Relaxed structures: Bi2TeO5

In Bi2TeO5, one Te atom in 4 was replaced by Al, V or Ga. All runs used one cell of 32 atoms, in which the atoms and the lattice relaxed.

Bi2TeO5 (Aem2), relaxed in r2SCAN+D3(BJ):
{"group": "Aem2", "cell": {"a": 11.568, "b": 16.463, "c": 5.504}, "sites": [["Bi", "4c", 0.1211, 0.25, 0.9901], ["Bi", "4c", 0.3756, 0.25, 0.4715], ["Bi", "8d", 0.1084, 0.085, 0.4564], ["O", "4a", 0, 0, 0.2564], ["O", "4c", 0.2094, 0.25, 0.3377], ["O", "8d", 0.0192, 0.1603, 0.1761], ["O", "8d", 0.2358, 0.0452, 0.1132], ["O", "8d", 0.2959, 0.159, 0.7578], ["O", "8d", 0.4331, 0.1458, 0.1948], ["Te", "8d", 0.3682, 0.0802, 0.9507]]}

Bi2TeO5 (Aem2), relaxed in rVV10:
{"group": "Aem2", "cell": {"a": 11.609, "b": 16.701, "c": 5.608}, "sites": [["Bi", "4c", 0.1175, 0.25, 0.9798], ["Bi", "4c", 0.3739, 0.25, 0.4683], ["Bi", "8d", 0.1103, 0.085, 0.4558], ["O", "4a", 0, 0, 0.2467], ["O", "4c", 0.2056, 0.25, 0.337], ["O", "8d", 0.0144, 0.1614, 0.1796], ["O", "8d", 0.2457, 0.0395, 0.1278], ["O", "8d", 0.2876, 0.1575, 0.7612], ["O", "8d", 0.4381, 0.1494, 0.1888], ["Te", "8d", 0.3711, 0.081, 0.9478]]}

Bi2TeO5 (Aem2), relaxed in HSE06+D3(BJ):
{"group": "Aem2", "cell": {"a": 11.494, "b": 16.324, "c": 5.455}, "sites": [["Bi", "4c", 0.1226, 0.25, 0.9863], ["Bi", "4c", 0.3765, 0.25, 0.4714], ["Bi", "8d", 0.1086, 0.0851, 0.4554], ["O", "4a", 0, 0, 0.2576], ["O", "4c", 0.2112, 0.25, 0.3328], ["O", "8d", 0.0214, 0.1599, 0.1712], ["O", "8d", 0.2394, 0.0434, 0.1196], ["O", "8d", 0.2961, 0.1581, 0.7601], ["O", "8d", 0.4349, 0.1455, 0.1953], ["Te", "8d", 0.3698, 0.0793, 0.9512]]}

Al substituting for Te in Bi2TeO5 (Aem2), 1 in 4, spin-polarized, relaxed in r2SCAN+D3(BJ):
32
Lattice="0.0937 -0.159 -5.4085 0.0359 -8.3997 -2.9386 -11.0163 -0.0165 0.187" pbc="T T T"
O -3.267 -5.894 -6.833
O -6.089 -6.129 -6.382
O -10.649 -5.964 -6.303
O -8.323 -7.885 -5.796
Bi -4.216 -4.449 -5.48
Bi -1.127 -7.09 -5.269
Bi -9.567 -4.36 -5.224
Al -6.6 -1.786 -5.18
Bi -1.141 -1.555 -5.224
Te -6.809 -7.214 -4.921
O -2.29 -4.286 -4.703
O -7.786 -2.652 -4.209
O -7.742 -5.825 -4.106
O -5.097 -1.967 -4.13
O -4.883 -6.169 -3.862
O -0.097 -5.786 -3.805
O -10.868 -0.27 -3.834
O -0.099 -2.823 -3.726
O -2.514 -7.519 -3.286
O -7.035 -8.361 -3.213
O -2.688 -0.828 -3.225
Bi -1.332 -4.319 -2.761
Bi -6.887 -4.057 -2.672
Te -4.304 -1.413 -2.47
Te -4.13 -7.146 -2.427
Bi -9.623 -6.976 -2.344
Bi -9.753 -1.575 -2.35
O -3.58 -3.047 -1.911
O -8.759 -4.24 -1.845
O -6.238 -2.455 -1.253
O -10.935 -0.127 -1.096
O -10.942 -2.767 -0.835

Al substituting for Te in Bi2TeO5 (Aem2), 1 in 4, spin-polarized, relaxed in rVV10:
32
Lattice="0.0974 -0.1618 -5.5292 0.0193 -8.4845 -3.0064 -11.1461 -0.0411 0.1972" pbc="T T T"
O -3.17 -5.987 -6.985
O -6.225 -6.103 -6.529
O -10.843 -6.037 -6.493
O -8.386 -8.05 -5.964
Bi -4.206 -4.422 -5.597
Bi -1.122 -7.269 -5.433
Bi -9.735 -4.437 -5.299
Al -6.675 -1.882 -5.29
Bi -1.217 -1.656 -5.305
Te -6.917 -7.28 -5.042
O -2.295 -4.054 -4.774
O -7.909 -2.727 -4.328
O -7.949 -5.936 -4.158
O -5.149 -2.123 -4.223
O -4.966 -6.02 -3.863
O -0.107 -5.854 -3.924
O 0.011 -2.9 -3.865
O -11.054 -0.297 -3.814
O -2.746 -7.761 -3.543
O -2.771 -0.745 -3.404
Bi -1.297 -4.354 -2.756
Bi -6.988 -4.194 -2.668
Te -4.357 -1.411 -2.559
Te -4.22 -7.17 -2.495
Bi -9.805 -7.16 -2.437
Bi -9.809 -1.679 -2.379
O -8.914 -4.17 -1.87
O -3.452 -2.94 -1.866
O -6.217 -2.56 -1.235
O -0.03 -2.836 -1.122
O -10.994 -0.17 -1.013
O -7.154 -0.039 -0.262

Al substituting for Te in Bi2TeO5 (Aem2), 1 in 4, spin-polarized, relaxed in HSE06+D3(BJ):
32
Lattice="0.0848 -0.1551 -5.3624 0.0284 -8.3382 -2.9094 -10.9328 -0.0202 0.1689" pbc="T T T"
Te -4.052 -7.267 -7.767
O -3.27 -5.842 -6.818
O -6.027 -6.107 -6.348
O -10.564 -5.924 -6.244
O -8.253 -7.839 -5.76
Bi -4.196 -4.419 -5.446
Bi -1.152 -7.018 -5.204
Bi -9.496 -4.324 -5.19
Bi -1.15 -1.535 -5.181
Al -6.543 -1.766 -5.15
Te -6.749 -7.164 -4.89
O -2.299 -4.304 -4.638
O -7.728 -2.633 -4.193
O -7.679 -5.776 -4.1
O -5.059 -1.963 -4.082
O -4.887 -6.162 -3.847
O -10.785 -0.273 -3.837
O -0.12 -5.759 -3.74
O -0.124 -2.796 -3.682
O -2.553 -7.511 -3.293
O -6.952 -8.285 -3.199
O -2.69 -0.784 -3.215
Bi -1.334 -4.285 -2.717
Bi -6.829 -4.019 -2.681
Te -4.28 -1.378 -2.44
Bi -9.551 -6.927 -2.32
Bi -9.696 -1.56 -2.346
O -3.519 -2.973 -1.851
O -8.67 -4.207 -1.824
O -6.168 -2.426 -1.269
O -10.882 -0.136 -1.122
O -10.856 -2.749 -0.834

V substituting for Te in Bi2TeO5 (Aem2), 1 in 4, spin-polarized, relaxed in r2SCAN+D3(BJ):
32
Lattice="0.0785 -0.0564 -5.4731 0.0453 -8.3535 -2.8191 -11.1714 0.0069 0.1604" pbc="T T T"
O -3.277 -5.799 -6.747
O -6.254 -5.905 -6.531
O -10.912 -5.808 -6.369
O -8.547 -7.614 -5.858
Bi -4.198 -4.245 -5.422
Bi -1.157 -7.036 -5.254
Bi -9.743 -4.309 -5.262
Bi -1.117 -1.508 -5.254
Te -6.918 -7.047 -5.127
V -6.856 -1.692 -5.054
O -2.268 -3.991 -4.685
O -7.771 -5.724 -4.123
O -8.033 -2.561 -4.122
O -5.164 -2.049 -4.05
O -10.994 -0.169 -3.937
O -4.766 -5.868 -3.778
O -0.118 -5.683 -3.827
O -0.098 -2.716 -3.669
O -2.786 -0.726 -3.329
O -2.497 -7.458 -3.244
Bi -1.326 -4.234 -2.746
Bi -6.948 -4.194 -2.496
Te -4.304 -1.371 -2.468
Te -4.121 -7.018 -2.441
Bi -9.894 -1.432 -2.382
Bi -9.782 -6.873 -2.318
O -8.876 -4.431 -1.786
O -3.514 -2.936 -1.824
O 0.02 -0.094 -1.352
O -6.32 -2.622 -0.998
O -10.98 -2.721 -0.791
O -7.431 -0.161 -0.238

V substituting for Te in Bi2TeO5 (Aem2), 1 in 4, spin-polarized, relaxed in rVV10:
32
Lattice="0.0885 -0.0567 -5.5864 0.0555 -8.4587 -2.8768 -11.2604 0.0137 0.1827" pbc="T T T"
O -3.09 -5.897 -7.014
O -6.252 -5.958 -6.623
O -11.052 -5.838 -6.478
O -8.555 -7.769 -5.969
Bi -4.183 -4.252 -5.535
Bi -1.159 -7.183 -5.384
Bi -9.854 -4.334 -5.311
Bi -1.185 -1.582 -5.334
Te -6.95 -7.112 -5.181
V -6.84 -1.757 -5.141
O -2.266 -3.869 -4.725
O -7.916 -5.792 -4.173
O -8.092 -2.559 -4.23
O -5.152 -2.285 -4.119
O -0.13 -5.762 -3.878
O -11.144 -0.12 -3.907
O -4.88 -5.795 -3.786
O 0.007 -2.768 -3.798
O -2.823 -7.812 -3.588
O -2.852 -0.654 -3.536
Bi -1.285 -4.246 -2.71
Te -4.32 -1.36 -2.561
Te -4.206 -7.078 -2.502
Bi -7.016 -4.277 -2.523
Bi -9.937 -1.43 -2.394
Bi -9.9 -6.956 -2.348
O -8.975 -4.462 -1.785
O -3.355 -2.785 -1.738
O -11.182 -0.067 -1.114
O -11.15 -2.789 -0.857
O -6.257 -2.702 -0.946
O -7.386 -0.202 -0.226

V substituting for Te in Bi2TeO5 (Aem2), 1 in 4, spin-polarized, relaxed in HSE06+D3(BJ):
32
Lattice="0.0586 -0.0556 -5.4247 0.0273 -8.3001 -2.7937 -11.0876 -0.0035 0.1196" pbc="T T T"
O -3.295 -5.738 -6.774
O -6.215 -5.856 -6.509
O -10.849 -5.778 -6.328
O -8.507 -7.566 -5.841
Bi -4.189 -4.237 -5.397
Bi -1.209 -6.971 -5.186
Bi -9.683 -4.281 -5.24
Bi -1.138 -1.484 -5.214
Te -6.876 -7.004 -5.13
V -6.777 -1.693 -5.034
O -2.285 -4.052 -4.623
O -7.985 -2.572 -4.155
O -7.724 -5.699 -4.126
O -5.138 -2.046 -3.999
O -10.93 -0.179 -3.965
O -4.782 -5.909 -3.812
O -0.167 -5.676 -3.748
O -0.136 -2.694 -3.623
O -2.558 -7.489 -3.256
O -2.82 -0.675 -3.315
Bi -1.345 -4.208 -2.697
Bi -6.899 -4.164 -2.526
Te -4.146 -7.001 -2.433
Bi -9.852 -1.433 -2.412
Te -4.303 -1.34 -2.428
Bi -9.727 -6.829 -2.315
O -8.799 -4.402 -1.784
O -3.463 -2.862 -1.773
O -0.03 -0.109 -1.366
O -6.255 -2.589 -1.066
O -10.88 -2.698 -0.804
O -7.197 -0.113 -0.183

Ga substituting for Te in Bi2TeO5 (Aem2), 1 in 4, spin-polarized, relaxed in r2SCAN+D3(BJ):
32
Lattice="-0.0361 0.0021 -5.4874 0.0259 -8.2035 -2.7407 -11.2858 0.0604 -0.0744" pbc="T T T"
O -3.362 -5.595 -6.891
O -6.477 -5.77 -6.662
O -11.074 -5.486 -6.665
O -8.735 -7.466 -6.164
Ga -7.672 -2.025 -5.811
Bi -4.251 -4.012 -5.356
Bi -1.264 -6.914 -5.28
Te -7.177 -6.844 -5.293
Bi -10.087 -4.114 -5.348
Bi -1.344 -1.498 -5.194
O -2.308 -3.881 -4.614
O -8.052 -5.53 -4.277
O -11.263 -0.025 -4.187
O -8.019 -2.386 -4.051
O -4.856 -5.762 -3.827
O -0.195 -5.578 -3.796
O -0.09 -2.702 -3.694
O -4.916 -2.438 -3.717
O -2.644 -7.466 -3.342
O -2.71 -0.721 -3.338
Bi -6.881 -3.813 -2.774
Bi -9.97 -6.914 -2.624
Bi -1.324 -4.157 -2.617
Te -4.202 -6.873 -2.472
Bi -9.955 -1.314 -2.543
Te -4.252 -1.29 -2.379
O -8.54 -3.347 -1.451
O -3.252 -2.522 -1.361
O -0.016 -0.032 -1.397
O -6.054 -2.372 -1.192
O -11.128 -2.624 -1.064
O -8.628 -0.585 -0.88

Ga substituting for Te in Bi2TeO5 (Aem2), 1 in 4, spin-polarized, relaxed in rVV10:
32
Lattice="-0.0247 -0.0074 -5.6034 0.0073 -8.3286 -2.8128 -11.3679 0.0274 -0.052" pbc="T T T"
O -3.28 -5.734 -7.065
O -11.207 -5.616 -6.82
O -6.483 -5.79 -6.684
O -8.747 -7.592 -6.306
Ga -7.685 -2.058 -5.883
Bi -4.278 -4.075 -5.477
Bi -1.273 -7.056 -5.434
Bi -10.174 -4.234 -5.432
Te -7.219 -6.953 -5.339
Bi -1.372 -1.566 -5.33
O -2.301 -3.864 -4.724
O -8.17 -5.663 -4.266
O -11.34 -0.081 -4.214
O -8.126 -2.489 -4.127
O -4.97 -5.775 -3.852
O -0.18 -5.677 -3.913
O -0.015 -2.791 -3.809
O -5.023 -2.554 -3.783
O -2.82 -7.686 -3.546
O -2.852 -0.658 -3.536
Bi -6.947 -3.942 -2.782
Bi -10.05 -7.082 -2.685
Bi -1.311 -4.221 -2.642
Bi -9.982 -1.399 -2.594
Te -4.268 -6.973 -2.521
Te -4.311 -1.331 -2.459
O -8.639 -3.342 -1.464
O -3.205 -2.547 -1.453
O -0.009 -0.065 -1.386
O -11.278 -2.744 -1.099
O -6.045 -2.499 -1.122
O -8.568 -0.538 -0.886

Ga substituting for Te in Bi2TeO5 (Aem2), 1 in 4, spin-polarized, relaxed in HSE06+D3(BJ):
32
Lattice="-0.0317 -0.0035 -5.4362 0.0398 -8.148 -2.7235 -11.1943 0.0766 -0.0653" pbc="T T T"
O -3.325 -5.557 -6.863
O -6.371 -5.777 -6.621
O -10.929 -5.434 -6.571
O -8.619 -7.448 -6.141
Ga -7.596 -2.006 -5.75
Te -7.086 -6.82 -5.251
Bi -9.966 -4.064 -5.275
Bi -4.21 -3.984 -5.311
Bi -1.262 -6.847 -5.214
Bi -1.318 -1.467 -5.146
O -2.29 -3.872 -4.548
O -7.968 -5.499 -4.279
O -11.161 0.001 -4.14
O -7.959 -2.355 -3.998
O -4.829 -5.747 -3.818
O -0.216 -5.549 -3.725
O -4.871 -2.411 -3.695
O -0.09 -2.651 -3.625
O -2.645 -7.438 -3.347
O -2.702 -0.684 -3.323
Bi -6.82 -3.776 -2.751
Bi -9.875 -6.82 -2.578
Bi -1.319 -4.119 -2.577
Te -4.18 -6.834 -2.457
Bi -9.893 -1.27 -2.508
Te -4.222 -1.265 -2.361
O -8.45 -3.354 -1.405
O -3.223 -2.488 -1.354
O -0.03 -0.028 -1.389
O -5.995 -2.347 -1.193
O -10.999 -2.566 -1.017
O -8.544 -0.569 -0.903
